Relaxed structures: TiNiSi4

In TiNiSi4, every Ti atom was replaced by Zr, Nb or Hf. Each began in the structure of TiNiSi4, and the atoms and the lattice relaxed within its symmetry.

ZrNiSi4 (R-3m), held on the lattice of TiNiSi4, relaxed in PBEsol:
{"group": "R-3m", "cell": {"a": 3.642, "c": 22.634}, "sites": [["Ni", "3a", 0, 0, 0], ["Si", "6c", 0, 0, 0.097], ["Si", "6c", 0, 0, 0.3758], ["Zr", "3b", 0, 0, 0.5]]}
